Crystal record: B7NAs6 (I-4m2)

This crystal was built from B7NP6 (I-4m2; itself made from BP by substitution) by replacing P by As.

Method
We optimised the atoms and lattice with plane-wave r2SCAN in our DFT code, keeping the symmetry. We then ran G0W0@r2SCAN (VASP) on the result.

Computing times, on virtual CPUs of a shared Intel Xeon server
Method | k-points | One run
r2SCAN (our DFT code) | 10×10×10 | 2.4 min on 2 CPUs
r2SCAN (VASP) | 10×10×10 | not given
r2SCAN+D3(BJ) (VASP) | 10×10×10 | not given
mTASK (VASP) | 10×10×10 | not given
DD-RSH-CAM (our DFT code) | 5×5×5 | 2.4 min on 4 CPUs
HSE06 (our DFT code) | 10×10×10 | 3.1 min on 16 CPUs
G0W0@r2SCAN (VASP) | 4×4×4 | not given
evGW@r2SCAN (VASP) | 3×3×3 | not given
One run is the wall time to compute the 14-atom cell from scratch, at fixed geometry with those k-points, plus any analysis of its bands, orbitals and charges, which differs between methods. One run of DD-RSH-CAM (our DFT code) leaves out the run for its permittivity.

A machine-learned potential finds that this structure, once disturbed, distorts and gains at least 109 meV per atom. The G0W0@r2SCAN gap is rough, as its basis and k-mesh aren't fully converged.

Structure
The crystal is tetragonal (I-4m2). Its primitive cell in extended XYZ format, in Å:
14
Lattice="0 -3.2881 0 -3.2881 0 0 1.644 -1.644 -16.178" pbc="T T T"
B 0 -3.288 -4.844
B -1.644 -1.644 -7.246
B 0 -3.288 -8.932
B -1.644 -1.644 -11.334
B 0 -3.288 -13.756
B 0 0 0
B -1.644 -1.644 -2.422
N 0 -1.644 -8.089
As -1.644 -3.288 -10.131
As 0 -1.644 -12.545
As -1.644 -3.288 -14.967
As -1.644 -3.288 -1.211
As 0 -1.644 -3.633
As -1.644 -3.288 -6.047

Stability
At 0 K, the machine-learned potential PET-OMat-S finds it unstable, with imaginary vibration at the zone centre (down to 382i cm⁻¹).

Properties
Property | r2SCAN | G0W0@r2SCAN
Band gap (eV) | 0.53 | 0.97
Formation energy (eV/atom) | 0.011 | n/a
Volume per atom (Å³) | 12.49 | n/a
Harmonic-mean electron mass (m_e) | 0.321 | n/a

In r2SCAN the gap is direct; the valence edge is mainly B p and As p; the conduction edge is mainly B p. evGW@r2SCAN tends to overestimate gaps. The self-consistent evGW@r2SCAN in the program VASP gives a band gap of 1.08 eV. The tight-binding model GFN1-xTB disagrees on the band gap, giving 1.35 eV. PBEsol in our DFT code disagrees on the band gap, giving 0.20 eV.